Relaxed structures: Zr3Ge3N8

A uniaxial stress strained Zr3Ge3N8 along [001]. Positive strain is tensile. Indices refer to the conventional cell of the ordered crystal (Imm2). The atoms and the rest of the lattice relaxed, so that the only stress is the imposed one.

Zr3Ge3N8 (Imm2), -1% uniaxial strain along [001], relaxed in PBE (VASP):
{"group": "Imm2", "cell": {"a": 6.023, "b": 6.339, "c": 9.131}, "sites": [["Ge", "2b", 0, 0.5, 0.7601], ["Ge", "4c", 0.2489, 0.5, 0.3457], ["N", "4c", 0.2392, 0, 0.1596], ["N", "4c", 0.2452, 0.5, 0.1304], ["N", "4d", 0, 0.2193, 0.8786], ["N", "4d", 0, 0.2951, 0.3677], ["Zr", "2a", 0, 0, 0.4821], ["Zr", "4d", 0, 0.2401, 0.1219]]}

Zr3Ge3N8 (Imm2), +1% uniaxial strain along [001], relaxed in PBE (VASP):
{"group": "Imm2", "cell": {"a": 5.999, "b": 6.296, "c": 9.315}, "sites": [["Ge", "2b", 0, 0.5, 0.239], ["Ge", "4c", 0.2489, 0.5, 0.6559], ["N", "4c", 0.2409, 0, 0.841], ["N", "4c", 0.2469, 0.5, 0.8678], ["N", "4d", 0, 0.2205, 0.1196], ["N", "4d", 0, 0.2928, 0.6345], ["Zr", "2a", 0, 0, 0.516], ["Zr", "4d", 0, 0.2395, 0.8786]]}

Zr3Ge3N8 (Imm2), +2% uniaxial strain along [001], relaxed in PBE (VASP):
{"group": "Imm2", "cell": {"a": 5.987, "b": 6.275, "c": 9.407}, "sites": [["Ge", "2b", 0, 0.5, 0.2385], ["Ge", "4c", 0.2488, 0.5, 0.6568], ["N", "4c", 0.2417, 0, 0.8411], ["N", "4c", 0.2478, 0.5, 0.867], ["N", "4d", 0, 0.221, 0.1189], ["N", "4d", 0, 0.2917, 0.6355], ["Zr", "2a", 0, 0, 0.5151], ["Zr", "4d", 0, 0.2393, 0.8788]]}

Zr3Ge3N8 (Imm2), +2% uniaxial strain along [001], other dimensions held, relaxed in PBE (VASP):
{"group": "Imm2", "cell": {"a": 6.011, "b": 6.317, "c": 9.407}, "sites": [["Ge", "2b", 0, 0.5, 0.2385], ["Ge", "4c", 0.249, 0.5, 0.6572], ["N", "4c", 0.2407, 0, 0.84], ["N", "4c", 0.2472, 0.5, 0.868], ["N", "4d", 0, 0.2198, 0.1189], ["N", "4d", 0, 0.2925, 0.6355], ["Zr", "2a", 0, 0, 0.5158], ["Zr", "4d", 0, 0.2391, 0.8783]]}
